Relaxed structures: LiRuIn2

In LiRuIn2, every In atom was replaced by Ga or Cd. Each began in the structure of LiRuIn2, and the atoms and the lattice relaxed within its symmetry.

LiRuCd2 (Fm-3m), held on the lattice of LiRuIn2, relaxed in PBE (VASP):
{"group": "Fm-3m", "cell": {"a": 6.522}, "sites": [["Cd", "8c", 0.25, 0.25, 0.25], ["Li", "4a", 0, 0, 0], ["Ru", "4b", 0, 0, 0.5]]}
